Computed properties of HfPbGe2O8 (C2/m)

HfPbGe2O8 was modelled from HfSnGe2O8 (C2/m; itself made from SnO2 by substitution) by replacing Sn by Pb.

How was it computed?
We optimised the atoms and lattice with plane-wave r2SCAN in our DFT code, keeping the symmetry. We then ran the hybrid HSE06 (VASP) on the result.

Computing times, on virtual CPUs of a shared AMD EPYC server
Method | k-points | One run
r2SCAN (our DFT code) | 5×5×6 | 70 s on 1 CPU
LAK (VASP) | 5×5×6 | not given
r2SCAN-L (VASP) | 5×5×6 | not given
HSE06 (VASP) | 3×3×3 | not given
SOGGA11-X (VASP) | 3×3×3 | not given
One run is the wall time to compute the 12-atom cell from scratch, at fixed geometry with those k-points, plus any analysis of its bands, orbitals and charges, which differs between methods.

Spin-orbit coupling is left out of the properties listed below, though the crystal holds Pb. For the thermal conductivity, force constants were fitted to randomly displaced supercells, with k-meshes of their own, for the phonons' Boltzmann equation with three-phonon, four-phonon and isotope scattering. The crystal is perfect, ordered and at its 0 K volume, and conduction and scattering by electrons are left out. With r2SCAN or PBEsol, half of about 90 measured crystals came within a fifth and nine in ten within a factor of 2, not counting the softest and most anharmonic, for which no value is given. Heat that tunnels between modes is added, by Wigner's formula. A random alloy can conduct several times less than an ordered one, and tens of times less if its masses differ widely. A learned potential lacks long-range dipole forces, and is typically 10 to 25% from DFT.

Where are the atoms?
{"space_group": "C2/m (No. 12)", "abc_angstrom": [9.339, 6.174, 4.686], "angles": [90, 90.9, 90], "sites": [["O", "8j", 0.1087, 0.2383, 0.2158], ["O", "4i", 0.1607, 0, 0.6869], ["O", "4i", 0.343, 0, 0.3285], ["Ge", "4f", 0.25, 0.25, 0.5], ["Pb", "2b", 0, 0.5, 0], ["Hf", "2a", 0, 0, 0]]}

What does the calculation predict?
Method | Band gap (eV) | Formation energy (eV/atom) | Volume per atom (Å³) | Mean lattice thermal conductivity at 300 K (W/(m K))
r2SCAN | 1.62 | −1.990 | 11.26 | 13.4
HSE06 | 2.68 | n/a | n/a | n/a

In r2SCAN the gap is direct; the valence edge is mainly O p; the conduction edge is mainly O p, Pb s and O s. SOGGA11-X typically makes a semiconductor's gap 1.6 eV too wide. The hybrid SOGGA11-X in the program VASP disagrees on the band gap, giving 4.78 eV. Local-orbital PBEsol in the program CP2K disagrees on the band gap, giving 0.70 eV.

What is known of its stability?
At 0 K, r2SCAN finds no imaginary vibration at the zone centre.